Relaxed structures from a DFT study of Zn on Pb's site in Pb2ZrTiO6 (R3m)

They can include metastable forms and reference structures, such as a clean host or a free molecule. Learned potentials proposed many of the starting structures, and made any amorphous part.

A periodic cell (O78Pb25Ti13ZnZr13), relaxed in r2SCAN:
130
Lattice="11.4679 -3.3105 4.7477 8.6009 1.6552 -9.4954 2.867 8.2762 9.4954" pbc="T T T"
O 9.934 2.428 -7.625
Ti 8.582 1.653 -6.23
O 10.037 0.823 -5.377
O 7.157 0.809 -5.297
O 15.747 0.816 -5.316
O 12.879 0.851 -5.324
O 8.627 3.317 -5.3
Pb 11.365 3.311 -4.798
Zr 11.516 -0.034 -3.961
Zr 17.189 0.006 -3.858
Zr 8.562 4.918 -3.832
O 12.96 -0.883 -2.871
O 15.661 -0.872 -2.866
O 11.285 1.735 -2.895
O 17.172 1.764 -2.872
O 12.823 3.996 -2.872
O 10.179 4.211 -2.882
O 18.706 -0.86 -2.849
O 5.642 1.761 -2.825
O 7.02 4.123 -2.826
Pb 11.374 6.651 -2.455
Pb 14.356 1.681 -2.429
Zn 9.569 1.08 -2.014
Ti 14.325 -1.66 -1.494
Ti 5.773 3.286 -1.472
Ti 17.19 3.323 -1.496
Ti 11.472 3.365 -1.511
O 2.848 0 -0.566
O 8.567 0.024 -0.627
O 14.303 0.001 -0.566
O 4.224 2.518 -0.577
O 9.974 2.487 -0.633
O 12.858 2.47 -0.583
O 15.734 2.481 -0.588
O 18.611 2.481 -0.558
O 11.452 4.959 -0.55
O 17.17 4.965 -0.558
O 10.009 7.431 -0.583
O 12.886 7.448 -0.555
O 7.032 2.551 -0.379
Pb 5.723 0.02 -0.04
Pb 17.148 0.002 0.011
Pb 8.567 4.935 -0.031
Pb 14.314 5.011 -0.027
Pb 11.566 -0.089 0.05
Zr 8.582 1.652 0.843
Zr 2.849 1.666 0.874
Zr 14.308 1.685 0.873
Zr 11.436 6.637 0.883
Zr 17.176 6.618 0.894
O 11.441 -1.574 1.891
O 7.1 0.733 1.872
O 4.39 0.8 1.861
O 10.11 0.774 1.863
O 12.812 0.759 1.891
O 15.805 0.793 1.857
O 2.847 3.41 1.894
O 8.644 3.392 1.885
O 14.325 3.428 1.877
O 20.041 3.402 1.873
O 7.223 5.702 1.863
O 18.698 5.746 1.89
O 9.92 5.751 1.882
O 12.957 5.758 1.874
O 15.642 5.771 1.882
O 11.431 8.386 1.876
Pb 8.583 -1.637 2.317
Pb 14.389 -1.595 2.312
Pb 5.712 3.307 2.295
Pb 11.381 3.324 2.317
Pb 17.164 3.268 2.321
Pb 8.575 8.279 2.337
Pb 14.299 8.293 2.259
Ti 5.737 0.006 3.236
Ti 14.3 4.951 3.247
Ti 11.438 0.01 3.268
Ti 8.572 4.976 3.255
Ti 20.032 4.964 3.253
O 10.002 -0.833 4.179
O 12.854 -0.822 4.206
O 5.757 1.659 4.158
O 11.424 1.667 4.181
O 17.126 1.689 4.17
O 4.261 4.123 4.196
O 7.145 4.135 4.18
O 12.87 4.128 4.165
O 18.604 4.144 4.188
O 10.013 4.163 4.198
O 15.737 4.16 4.194
O 8.547 6.636 4.167
O 14.274 6.622 4.181
O 20.039 6.615 4.191
Pb 11.459 -3.284 4.726
Pb 14.341 1.638 4.705
Pb 8.576 1.673 4.716
Pb 5.745 6.628 4.732
Pb 17.24 6.583 4.715
Pb 11.44 6.664 4.707
Zr 5.696 3.299 5.62
Zr 11.456 3.318 5.63
Zr 17.174 3.3 5.63
Zr 8.619 8.298 5.667
O 7.235 2.437 6.618
O 9.935 2.447 6.64
O 12.965 2.43 6.623
O 15.655 2.437 6.637
O 5.743 5.044 6.629
O 11.555 5.087 6.623
O 17.204 5.06 6.637
O 10.041 7.272 6.623
O 4.352 7.358 6.626
O 7.058 7.399 6.612
O 12.738 7.549 6.599
Pb 8.496 4.989 7.045
Pb 11.449 0.016 7.081
Pb 14.312 4.93 7.075
Ti 14.305 1.645 8.003
Ti 5.696 6.633 7.995
Ti 11.409 6.563 7.991
O 12.858 0.845 8.928
O 14.303 3.318 8.92
O 7.149 5.792 8.92
O 10.026 5.784 8.95
O 12.893 5.816 8.919
O 15.753 5.797 8.943
O 18.629 5.81 8.939
Pb 11.43 3.262 9.477
Zr 14.313 4.945 10.38
O 12.797 4.069 11.376
O 8.572 6.724 11.368

A periodic cell (O78Pb25Ti13ZnZr13, charge +2), relaxed in r2SCAN:
130
Lattice="11.4679 -3.3105 4.7477 8.6009 1.6552 -9.4954 2.867 8.2762 9.4954" pbc="T T T"
O 9.976 2.34 -7.628
Ti 8.605 1.657 -6.243
O 8.665 3.34 -5.426
O 9.989 0.747 -5.341
O 7.149 0.831 -5.301
O 15.699 0.807 -5.276
O 12.798 0.987 -5.274
Pb 11.647 3.212 -5.057
Zr 11.435 0.05 -3.86
Zr 17.236 -0.039 -3.9
O 12.605 4.055 -2.958
O 15.669 -0.851 -2.879
O 18.74 -0.878 -2.886
O 17.088 1.721 -2.859
O 12.967 -0.777 -2.844
O 5.585 1.729 -2.821
O 11.032 1.852 -2.837
O 7.19 3.926 -2.845
O 8.596 3.472 -2.648
Pb 14.572 1.475 -2.502
Pb 11.482 6.74 -2.457
Zn 9.169 1.638 -2.047
Ti 14.34 -1.706 -1.509
Ti 17.161 3.344 -1.522
Ti 5.695 3.246 -1.431
Ti 11.616 3.261 -1.42
O 8.673 0.186 -0.793
O 11.402 4.983 -0.679
O 2.906 -0.002 -0.603
O 14.474 0.009 -0.563
O 4.199 2.545 -0.573
O 15.749 2.547 -0.566
O 17.216 4.995 -0.593
O 10.058 7.483 -0.576
O 12.897 7.465 -0.55
O 12.93 2.475 -0.513
O 18.582 2.472 -0.533
O 10.06 2.625 -0.455
O 7.047 2.505 -0.415
Pb 17.115 -0.147 -0.118
Pb 8.595 4.879 -0.087
Pb 11.499 -0.072 0.003
Pb 5.728 0.01 -0.04
Pb 14.408 4.944 0.001
Pb 11.461 9.833 -0.047
Zr 20.025 1.758 0.643
Zr 2.852 1.629 0.859
Zr 14.397 1.623 0.903
Zr 8.598 1.655 0.877
Zr 11.455 6.571 0.868
Zr 17.211 6.632 0.887
O 10.141 0.767 1.84
O 16.048 0.889 1.822
O 11.437 -1.574 1.889
O 7.126 0.666 1.878
O 12.889 0.719 1.904
O 4.405 0.818 1.855
O 20.123 3.304 1.93
O 2.768 3.353 1.926
O 8.545 3.363 1.939
O 14.383 3.385 1.905
O 7.213 5.718 1.915
O 9.932 5.695 1.867
O 12.977 5.715 1.89
O 15.687 5.73 1.864
O 18.73 5.711 1.857
O 11.392 8.322 1.871
Pb 8.678 -1.684 2.301
Pb 14.331 -1.743 2.283
Pb 11.44 3.305 2.335
Pb 17.106 3.304 2.314
Pb 5.784 3.356 2.287
Pb 8.663 8.197 2.305
Pb 14.339 8.242 2.299
Ti 5.767 -0.023 3.227
Ti 11.479 -0.001 3.249
Ti 20.047 4.918 3.248
Ti 8.587 4.95 3.258
Ti 14.32 4.972 3.277
O 20.083 6.625 4.149
O 12.829 -0.854 4.233
O 9.98 -0.769 4.173
O 5.677 1.668 4.163
O 11.467 1.657 4.167
O 17.21 1.673 4.165
O 10.025 4.122 4.199
O 12.913 4.141 4.221
O 4.303 4.154 4.169
O 7.14 4.154 4.234
O 15.773 4.153 4.191
O 18.643 4.165 4.224
O 8.59 6.619 4.166
O 14.385 6.646 4.19
Pb 8.617 1.641 4.701
Pb 14.306 1.655 4.713
Pb 5.791 6.556 4.697
Pb 17.187 6.591 4.709
Pb 11.47 6.676 4.676
Zr 5.679 3.272 5.633
Zr 17.2 3.291 5.625
Zr 8.63 8.283 5.65
Zr 11.443 3.319 5.655
O 7.213 2.448 6.637
O 9.926 2.37 6.601
O 12.95 2.378 6.633
O 15.668 2.372 6.6
O 5.698 5.023 6.642
O 17.165 5.083 6.634
O 7.089 7.338 6.595
O 10.098 7.299 6.6
O 12.834 7.318 6.566
O 4.375 7.381 6.628
O 11.491 5.02 6.72
Pb 11.57 -0.056 6.894
Pb 8.531 4.997 7.018
Pb 14.238 5.053 7.029
Ti 14.36 1.679 7.982
Ti 5.735 6.597 7.995
Ti 11.44 6.663 7.96
O 14.31 3.339 8.889
O 7.175 5.78 8.919
O 18.642 5.793 8.929
O 12.897 5.871 8.95
O 12.96 0.808 9.007
O 10.065 5.898 9.008
O 15.76 5.862 8.951
Pb 11.466 3.423 9.44
Zr 14.346 4.951 10.351
O 12.813 4.069 11.334
O 8.488 6.697 11.434

A periodic cell (O78Pb25Ti13ZnZr13, charge -2), relaxed in r2SCAN:
130
Lattice="11.4679 -3.3105 4.7477 8.6009 1.6552 -9.4954 2.867 8.2762 9.4954" pbc="T T T"
O 9.945 2.42 -7.635
Ti 8.611 1.655 -6.249
O 7.14 0.818 -5.372
O 10.062 0.812 -5.363
O 8.611 3.331 -5.364
O 12.915 0.811 -5.318
O 15.78 0.834 -5.315
Pb 11.546 3.375 -4.758
Zr 17.193 -0.018 -3.87
Zr 11.386 0.057 -3.825
Zr 8.605 4.874 -3.835
O 12.964 -0.853 -2.893
O 15.679 -0.883 -2.86
O 18.728 -0.881 -2.885
O 17.239 1.733 -2.875
O 12.871 4.137 -2.874
O 5.587 1.789 -2.827
O 11.617 1.799 -2.848
O 6.978 4.201 -2.842
O 10.224 4.197 -2.838
Zn 8.605 1.665 -2.658
Pb 11.452 6.56 -2.454
Pb 14.293 1.696 -2.448
Ti 14.333 -1.645 -1.488
Ti 5.747 3.315 -1.472
Ti 11.462 3.313 -1.479
Ti 17.213 3.316 -1.489
O 2.921 0.024 -0.588
O 14.32 0.006 -0.565
O 4.235 2.548 -0.556
O 12.976 2.547 -0.585
O 18.656 2.462 -0.563
O 11.546 5.002 -0.564
O 10.042 7.42 -0.581
O 12.937 7.488 -0.556
O 15.81 2.438 -0.55
O 17.195 4.936 -0.54
O 8.595 -0.121 -0.437
O 10.151 2.541 -0.444
O 7.061 2.55 -0.439
Pb 5.761 -0.009 -0.01
Pb 11.445 -0.015 -0.011
Pb 17.134 0.083 -0.013
Pb 8.608 4.987 -0.011
Pb 14.323 4.987 -0.022
Zr 8.606 1.669 0.775
Zr 2.867 1.649 0.878
Zr 14.307 1.688 0.882
Zr 11.481 6.634 0.873
Zr 17.219 6.601 0.882
O 11.425 -1.555 1.86
O 4.401 0.778 1.872
O 7.099 0.806 1.886
O 10.081 0.772 1.875
O 12.772 0.802 1.859
O 15.793 0.801 1.884
O 2.87 3.393 1.887
O 8.625 3.4 1.881
O 14.332 3.442 1.883
O 20.075 3.363 1.856
O 7.257 5.733 1.865
O 9.958 5.745 1.867
O 18.731 5.712 1.882
O 12.997 5.785 1.891
O 15.678 5.786 1.893
O 11.459 8.388 1.864
Pb 8.612 -1.582 2.28
Pb 14.43 -1.644 2.294
Pb 5.798 3.28 2.297
Pb 11.405 3.277 2.3
Pb 17.248 3.271 2.308
Pb 14.345 8.246 2.33
Pb 8.592 8.287 2.33
Ti 11.466 -0.015 3.246
Ti 5.74 0 3.254
Ti 8.616 4.976 3.253
Ti 14.336 4.971 3.267
Ti 20.071 4.969 3.252
O 10.02 -0.831 4.169
O 12.872 -0.835 4.184
O 5.74 1.65 4.187
O 11.438 1.658 4.155
O 17.122 1.69 4.185
O 4.301 4.104 4.191
O 7.184 4.135 4.168
O 18.653 4.094 4.173
O 10.046 4.16 4.185
O 12.895 4.163 4.189
O 15.768 4.175 4.204
O 8.596 6.632 4.177
O 14.34 6.641 4.198
O 20.09 6.597 4.184
Pb 8.61 1.615 4.724
Pb 14.405 1.616 4.728
Pb 11.495 6.531 4.743
Pb 5.824 6.697 4.732
Pb 17.113 6.659 4.736
Zr 5.78 3.346 5.633
Zr 11.49 3.264 5.631
Zr 17.197 3.325 5.634
Zr 8.715 8.346 5.666
O 7.259 2.394 6.633
O 9.956 2.418 6.633
O 12.999 2.411 6.638
O 15.695 2.412 6.63
O 11.48 5.005 6.625
O 5.777 5.095 6.624
O 17.196 5.075 6.632
O 4.436 7.433 6.622
O 7.141 7.426 6.593
O 10.08 7.251 6.654
O 12.86 7.273 6.66
Pb 11.461 0.002 7.075
Pb 14.301 4.985 7.064
Pb 8.676 5.06 7.052
Ti 14.352 1.642 8.017
Ti 5.757 6.631 7.997
Ti 11.484 6.622 8.034
O 12.91 0.811 8.945
O 14.349 3.291 8.943
O 10.049 5.719 8.929
O 12.909 5.731 8.936
O 7.209 5.817 8.919
O 15.755 5.807 8.922
O 18.623 5.79 8.942
Pb 11.491 3.252 9.473
Zr 14.349 4.94 10.382
O 12.835 4.053 11.376
O 8.652 6.725 11.359
Pb 14.333 4.974 14.21

A periodic cell (O78Pb25Ti13ZnZr13, charge -1, atomic moments summing to 0.6 μB), relaxed in r2SCAN:
130
Lattice="11.4679 -3.3105 4.7477 8.6009 1.6552 -9.4954 2.867 8.2762 9.4954" pbc="T T T"
O 9.952 2.439 -7.63
Ti 8.615 1.664 -6.234
O 7.165 0.82 -5.343
O 10.066 0.829 -5.344
O 12.919 0.814 -5.317
O 15.784 0.837 -5.321
O 8.609 3.335 -5.34
Pb 11.498 3.332 -4.764
Zr 17.208 0.001 -3.866
Zr 11.427 0.039 -3.843
Zr 8.611 4.918 -3.849
O 12.976 -0.866 -2.882
O 15.679 -0.868 -2.876
O 18.726 -0.882 -2.873
O 17.224 1.749 -2.871
O 5.651 1.789 -2.871
O 11.58 1.79 -2.875
O 12.857 4.128 -2.853
O 7.023 4.168 -2.869
O 10.197 4.167 -2.874
Pb 14.311 1.681 -2.441
Pb 11.47 6.582 -2.439
Zn 8.607 1.671 -2.05
Ti 14.343 -1.644 -1.5
Ti 5.763 3.313 -1.499
Ti 11.459 3.311 -1.503
Ti 17.214 3.326 -1.492
O 2.883 0.012 -0.576
O 8.596 0.029 -0.6
O 14.334 0.011 -0.569
O 4.307 2.496 -0.556
O 7.19 2.48 -0.6
O 10.021 2.477 -0.611
O 12.91 2.503 -0.564
O 15.778 2.486 -0.561
O 18.653 2.488 -0.571
O 11.477 4.971 -0.553
O 17.216 4.958 -0.552
O 10.041 7.437 -0.575
O 12.921 7.451 -0.568
Pb 5.766 0.013 -0.027
Pb 11.481 -0.004 -0.023
Pb 17.192 0.038 -0.02
Pb 8.618 4.991 -0.027
Pb 14.342 4.973 -0.026
Zr 2.881 1.657 0.879
Zr 8.615 1.67 0.89
Zr 14.331 1.673 0.88
Zr 11.482 6.635 0.878
O 11.469 -1.552 1.875
O 4.393 0.772 1.882
O 7.087 0.797 1.867
O 10.121 0.776 1.867
O 12.809 0.789 1.871
O 15.83 0.801 1.892
O 2.89 3.408 1.883
O 8.622 3.421 1.869
O 14.331 3.427 1.877
O 20.076 3.399 1.864
O 18.731 5.738 1.878
O 7.264 5.754 1.873
O 9.957 5.762 1.876
O 12.991 5.755 1.885
O 15.683 5.764 1.873
O 11.483 8.388 1.873
Pb 8.612 -1.663 2.32
Pb 14.395 -1.643 2.31
Pb 5.731 3.325 2.324
Pb 11.496 3.329 2.321
Pb 17.235 3.284 2.308
Pb 8.602 8.284 2.317
Pb 14.353 8.276 2.321
Ti 11.482 -0.002 3.249
Ti 8.614 4.984 3.25
Ti 20.077 4.968 3.246
Ti 5.737 0.002 3.253
Ti 14.351 4.98 3.253
O 10.043 -0.829 4.176
O 12.911 -0.814 4.184
O 5.738 1.661 4.181
O 11.468 1.665 4.162
O 17.199 1.66 4.194
O 4.307 4.136 4.182
O 7.179 4.142 4.165
O 15.777 4.148 4.181
O 18.653 4.116 4.172
O 10.05 4.159 4.182
O 12.906 4.151 4.178
O 8.594 6.633 4.176
O 14.352 6.634 4.182
O 20.081 6.621 4.173
Pb 11.481 -3.303 4.723
Pb 8.612 1.646 4.732
Pb 14.365 1.642 4.721
Pb 11.481 6.61 4.732
Pb 5.784 6.66 4.724
Pb 17.167 6.652 4.725
Zr 5.763 3.332 5.634
Zr 11.483 3.303 5.629
Zr 17.206 3.323 5.626
Zr 8.664 8.324 5.642
O 7.264 2.413 6.62
O 9.963 2.42 6.622
O 13.003 2.422 6.617
O 15.697 2.431 6.625
O 11.487 5.034 6.643
O 5.759 5.087 6.619
O 17.203 5.077 6.623
O 10.084 7.293 6.621
O 12.839 7.331 6.625
O 4.412 7.414 6.618
O 7.113 7.415 6.611
Pb 11.468 0.011 7.07
Pb 14.329 4.992 7.064
Pb 8.665 5.055 7.054
Ti 14.341 1.662 8.002
Ti 5.748 6.629 7.995
Ti 11.491 6.649 8.002
O 12.902 0.838 8.923
O 14.333 3.319 8.926
O 7.193 5.811 8.919
O 10.046 5.796 8.936
O 12.916 5.815 8.941
O 15.77 5.807 8.923
O 18.641 5.797 8.922
Pb 11.474 3.274 9.467
Zr 8.617 4.968 10.372
Zr 14.347 4.963 10.381
O 12.824 4.086 11.372
O 8.631 6.725 11.374

A periodic cell (O78Pb25Ti13ZnZr13), relaxed in r2SCAN:
130
Lattice="11.4679 -3.3105 4.7477 8.6009 1.6552 -9.4954 2.867 8.2762 9.4954" pbc="T T T"
O 9.907 2.488 -7.604
Ti 8.598 1.655 -6.231
O 7.163 0.777 -5.382
O 10.037 0.833 -5.295
O 12.918 0.807 -5.29
O 15.793 0.859 -5.317
O 8.516 3.308 -5.297
Pb 11.51 3.31 -4.734
Zr 17.194 -0.002 -3.858
Zr 11.427 0.02 -3.83
Zr 8.617 4.903 -3.822
O 12.966 -0.914 -2.885
O 15.662 -0.858 -2.867
O 18.683 -0.947 -2.877
O 5.932 1.732 -2.901
O 17.278 1.746 -2.854
O 12.813 4.14 -2.892
O 6.971 4.242 -2.879
O 11.586 1.754 -2.817
O 10.134 4.07 -2.814
Pb 14.276 1.696 -2.427
Pb 11.495 6.524 -2.425
Zn 7.619 1.077 -2.011
Ti 14.318 -1.631 -1.502
Ti 11.415 3.263 -1.462
Ti 17.213 3.29 -1.486
Ti 5.699 3.358 -1.499
O 8.594 0.022 -0.623
O 14.259 0.007 -0.577
O 4.341 2.416 -0.564
O 7.223 2.501 -0.637
O 18.689 2.537 -0.564
O 12.993 2.556 -0.576
O 11.484 4.981 -0.572
O 17.182 4.971 -0.578
O 12.918 7.426 -0.563
O 2.841 -0.004 -0.549
O 15.834 2.426 -0.522
O 10.046 7.467 -0.548
O 10.19 2.485 -0.363
Pb 5.588 -0.071 0.046
Pb 11.449 0.034 -0.042
Pb 17.268 0.011 -0.042
Pb 14.301 4.92 -0.032
Pb 8.605 4.954 -0.038
Zr 8.594 1.65 0.846
Zr 14.344 1.644 0.885
Zr 2.842 1.677 0.891
Zr 11.479 6.609 0.878
Zr 17.204 6.597 0.885
O 11.522 -1.562 1.883
O 15.788 0.627 1.892
O 4.329 0.727 1.893
O 10.037 0.675 1.894
O 7.035 0.812 1.865
O 12.745 0.846 1.856
O 2.905 3.425 1.885
O 8.562 3.395 1.867
O 14.353 3.386 1.898
O 20.121 3.39 1.876
O 7.242 5.723 1.878
O 9.935 5.739 1.862
O 12.971 5.696 1.887
O 15.673 5.746 1.882
O 18.686 5.663 1.879
O 11.519 8.368 1.877
Pb 14.3 -1.661 2.325
Pb 8.626 -1.626 2.314
Pb 5.785 3.282 2.307
Pb 11.51 3.316 2.292
Pb 17.286 3.362 2.292
Pb 8.629 8.312 2.255
Pb 14.339 8.271 2.341
Ti 11.457 0.001 3.246
Ti 8.613 4.946 3.236
Ti 5.738 -0.004 3.27
Ti 14.352 4.969 3.259
Ti 20.095 4.968 3.258
O 10.055 -0.875 4.185
O 12.931 -0.793 4.164
O 11.423 1.646 4.186
O 17.156 1.628 4.219
O 5.689 1.659 4.176
O 7.182 4.107 4.174
O 10.036 4.128 4.16
O 12.923 4.112 4.201
O 18.656 4.083 4.172
O 4.331 4.184 4.183
O 15.785 4.163 4.193
O 8.597 6.604 4.184
O 14.334 6.629 4.175
O 20.038 6.611 4.186
Pb 8.638 1.653 4.722
Pb 14.328 1.698 4.74
Pb 5.673 6.583 4.714
Pb 17.169 6.646 4.716
Pb 11.484 6.676 4.714
Zr 8.534 8.239 5.535
Zr 5.764 3.307 5.633
Zr 11.463 3.324 5.622
Zr 17.211 3.319 5.633
O 7.238 2.383 6.646
O 12.946 2.408 6.644
O 9.929 2.469 6.618
O 15.648 2.5 6.632
O 5.773 5.071 6.628
O 11.384 5.085 6.627
O 17.213 5.068 6.629
O 12.852 7.303 6.62
O 4.388 7.383 6.628
O 7.077 7.437 6.638
O 10.159 7.52 6.606
Pb 14.411 4.962 7.049
Pb 11.471 0.027 7.087
Pb 8.622 4.934 7.085
Ti 14.344 1.645 8.013
Ti 5.728 6.611 8.007
Ti 11.506 6.561 7.998
O 12.927 0.783 8.948
O 14.316 3.305 8.947
O 7.186 5.831 8.944
O 10.035 5.791 8.924
O 15.769 5.758 8.915
O 18.645 5.845 8.929
O 12.898 5.806 8.96
Pb 11.491 3.238 9.483
Pb 2.86 8.258 9.475
Zr 14.333 4.956 10.392
O 12.79 4.125 11.391
O 8.607 6.7 11.395

A periodic cell (O36Pb11Ti6ZnZr6), relaxed in r2SCAN:
60
Lattice="5.7339 -6.621 -4.7477 -2.867 8.2762 -4.7477 5.7339 6.621 4.7477" pbc="T T T"
O 4.181 2.425 -7.619
Ti 2.857 1.61 -6.232
O 2.734 3.28 -5.369
O 5.622 -1.728 -5.299
O 4.354 0.875 -5.268
O 1.522 5.879 -5.3
O 7.272 5.876 -5.312
O 4.452 5.603 -5.165
Pb 2.977 -1.707 -4.807
Pb 5.614 3.191 -4.778
Zr 2.801 4.895 -3.89
Zr 8.56 4.894 -3.868
Zr 5.763 -0.035 -3.828
O 4.224 -0.93 -2.881
O 1.185 4.183 -2.908
O 6.878 4.206 -2.9
O 1.436 8.818 -2.854
O 7.198 8.857 -2.874
O 4.152 9.09 -2.868
O 3.068 -3.317 -2.833
O 7.199 -1.07 -2.812
O 5.911 1.682 -2.798
O 4.056 3.596 -2.847
O 3.024 6.596 -2.816
O 8.713 6.635 -2.839
Pb 5.573 -3.306 -2.487
Pb 8.804 1.499 -2.485
Pb 5.728 6.589 -2.466
Pb -0.053 6.559 -2.439
Zn 3.117 2.169 -1.91
Ti 8.577 -1.759 -1.466
Ti 2.854 -1.607 -1.508
Ti 5.857 3.236 -1.466
Ti 0.036 3.258 -1.526
Ti 2.867 8.2 -1.49
O 2.86 0.052 -0.658
O 1.616 2.541 -0.672
O 8.536 -0.062 -0.562
O 5.573 4.924 -0.597
O 7.229 7.3 -0.559
O 2.782 9.88 -0.563
O 10.173 2.314 -0.519
O 7.295 2.613 -0.523
O 1.518 7.276 -0.515
O 4.344 7.497 -0.533
O 4.398 12.323 -0.5
O 4.49 2.314 -0.431
Pb 5.674 -0.057 -0.058
Pb 5.66 9.895 -0.074
Pb 2.848 14.807 -0.051
Pb 2.931 4.996 -0.008
Zr 2.865 1.591 0.929
Zr 8.601 1.571 0.874
Zr 5.828 6.575 0.867
O 3.049 3.337 1.926
O 7.209 5.51 1.884
O 4.187 5.83 1.869
O 5.753 8.331 1.86
O 4.253 10.544 1.929
Pb 5.746 3.282 2.302

A periodic cell (O36Pb11Ti6ZnZr6, charge +2), relaxed in r2SCAN:
60
Lattice="5.7339 -6.621 -4.7477 -2.867 8.2762 -4.7477 5.7339 6.621 4.7477" pbc="T T T"
O 4.223 2.428 -7.392
Ti 2.887 1.646 -6.181
O 5.666 -1.623 -5.312
O 7.235 5.882 -5.261
O 2.63 3.29 -5.245
O 4.403 5.699 -5.238
O 1.512 5.968 -5.229
O 4.175 0.808 -5.127
Pb 5.969 3.17 -4.939
Pb 2.995 -1.464 -4.84
Pb 0.143 3.178 -4.808
Zr 2.85 4.967 -3.957
Zr 5.762 0.045 -3.855
Zr 8.734 4.96 -3.898
O 1.554 9.197 -3.023
O 4.334 -0.97 -2.85
O 7.294 -0.912 -2.854
O 6.073 1.798 -2.917
O 7.179 8.934 -2.878
O 0.459 1.722 -2.815
O 1.324 4.28 -2.813
O 7.044 4.27 -2.81
O 2.851 6.743 -2.844
O 8.563 6.681 -2.823
O 4.239 9.068 -2.753
O 3.027 -3.247 -2.718
O 4.267 3.868 -2.731
Pb 5.987 6.726 -2.601
Pb 5.534 -3.181 -2.519
Pb 8.648 1.456 -2.5
Pb 0.2 6.517 -2.506
Zn 2.263 1.6 -2.043
O 3.916 2.833 -1.721
Ti 5.959 3.365 -1.604
Ti 8.597 -1.699 -1.503
Ti 2.826 -1.608 -1.528
Ti -0.049 3.342 -1.473
Ti 2.979 8.235 -1.499
O 2.899 0.237 -0.697
O 7.117 7.34 -0.606
O 1.364 7.502 -0.64
O 8.595 -0.039 -0.493
O 10.09 2.43 -0.517
O 2.685 9.951 -0.549
O 7.072 2.461 -0.443
O 1.466 2.668 -0.414
O 5.563 4.815 -0.423
O 4.249 7.544 -0.364
O 4.413 12.488 -0.436
Pb 11.232 -0.114 -0.14
Pb 5.679 -0.046 -0.071
Pb 2.848 4.87 -0.144
Zr 5.772 6.515 0.845
Zr 8.57 1.699 0.904
Zr 2.659 1.578 0.957
O 3.129 3.427 1.807
O 7.332 5.693 1.885
O 4.378 10.55 1.908
O 4.277 5.915 2.044
Pb 5.593 3.175 2.225

A periodic cell (O36Pb11Ti6ZnZr6, charge +2), relaxed in r2SCAN:
60
Lattice="5.7339 -6.621 -4.7477 -2.867 8.2762 -4.7477 5.7339 6.621 4.7477" pbc="T T T"
O 4.28 2.307 -7.74
Ti 2.867 1.663 -6.299
O 2.837 3.353 -5.422
O 4.272 0.787 -5.294
O 7.157 5.788 -5.3
O 5.692 -1.762 -5.223
O 4.278 5.8 -5.242
O 1.394 6.046 -5.166
Pb 2.934 -1.405 -5.005
Pb 5.677 3.313 -4.752
Pb 2.986 8.12 -4.805
Zr 2.762 4.901 -3.875
Zr 8.584 4.983 -3.92
Zr 5.721 -0.034 -3.849
O 7 4.044 -2.913
O 1.196 4.072 -2.907
O 1.455 8.849 -2.883
O 4.249 8.946 -2.861
O 7.24 8.907 -2.885
O 4.142 -0.885 -2.813
O 7.217 -0.945 -2.837
O 5.562 1.684 -2.767
O 4.183 3.866 -2.829
O 2.917 6.605 -2.795
O 8.552 6.615 -2.755
Pb 5.891 -3.294 -2.507
Pb 8.755 1.694 -2.5
Pb 5.715 6.671 -2.476
Pb 0.046 6.75 -2.486
Zn 3.654 2.036 -2.242
Ti 2.901 -1.917 -1.686
Ti -0.104 3.376 -1.603
Ti 8.586 -1.666 -1.5
Ti 2.879 8.28 -1.502
Ti 5.902 3.364 -1.415
O 2.192 1.261 -1.186
O 8.558 -0.034 -0.559
O 1.515 2.473 -0.582
O 5.75 5.017 -0.598
O 2.9 9.892 -0.559
O 10.114 2.354 -0.51
O 7.29 2.603 -0.5
O 1.447 7.381 -0.501
O 4.279 7.398 -0.509
O 7.191 7.472 -0.496
O 4.316 12.517 -0.467
O 4.472 2.53 -0.366
Pb 2.93 5.174 -0.159
Pb 5.725 9.787 -0.127
Zr 8.64 1.596 0.824
Zr 2.98 1.73 0.902
Zr 5.822 6.614 0.92
O 7.205 5.513 1.887
O 4.243 5.637 1.862
O 5.56 8.347 1.883
O 2.771 3.321 2.005
O 4.212 10.622 2.009
O 8.718 3.173 2.14
Pb 5.713 3.454 2.254
Pb 5.72 6.607 4.65

A periodic cell (O36Pb11Ti6ZnZr6, charge -1, atomic moments summing to 0.6 μB), relaxed in r2SCAN:
60
Lattice="5.7339 -6.621 -4.7477 -2.867 8.2762 -4.7477 5.7339 6.621 4.7477" pbc="T T T"
O 4.269 2.392 -7.621
Ti 2.876 1.667 -6.242
O 5.76 -1.624 -5.307
O 4.269 0.793 -5.325
O 2.95 3.355 -5.348
O 1.392 5.741 -5.313
O 7.126 5.765 -5.329
O 4.269 5.912 -5.293
Pb 2.939 -1.68 -4.8
Pb 5.705 3.318 -4.779
Zr 5.713 0.05 -3.862
Zr 2.851 4.929 -3.878
Zr 8.58 5.017 -3.884
O 4.294 -0.994 -2.861
O 7.309 -0.764 -2.884
O 5.675 1.799 -2.869
O 1.322 4.097 -2.859
O 7.11 4.069 -2.857
O 4.435 4.218 -2.868
O 2.751 6.72 -2.894
O 8.514 6.77 -2.882
O 4.276 8.944 -2.857
O 1.563 9.153 -2.871
O 7.313 9.17 -2.894
Pb 5.633 -3.31 -2.467
Pb 8.682 1.697 -2.459
Pb 0.034 6.611 -2.446
Pb 5.692 6.62 -2.441
Zn 3.047 1.858 -2.138
Ti 2.869 -1.582 -1.51
Ti 8.566 -1.632 -1.518
Ti 0.043 3.33 -1.506
Ti 5.76 3.339 -1.503
Ti 2.857 8.32 -1.502
O 2.972 0.012 -0.55
O 8.701 0.04 -0.597
O 1.385 2.439 -0.564
O 4.243 2.572 -0.598
O 9.99 2.598 -0.554
O 5.773 5 -0.561
O 4.237 7.377 -0.561
O 1.39 7.525 -0.569
O 7.11 7.545 -0.598
O 4.28 12.484 -0.559
O 7.117 2.477 -0.526
O 2.944 9.932 -0.536
Pb 2.938 5.064 -0.05
Pb 5.688 -0.023 -0.032
Pb 0.008 0.07 -0.04
Pb 5.686 10.01 -0.048
Zr 2.868 1.693 0.877
Zr 8.583 1.655 0.865
Zr 5.829 6.696 0.876
O 4.309 5.69 1.848
O 2.815 3.447 1.875
O 8.575 3.392 1.882
O 7.258 5.713 1.888
O 5.533 8.421 1.877
O 4.386 10.828 1.876
Pb 5.719 3.487 2.277
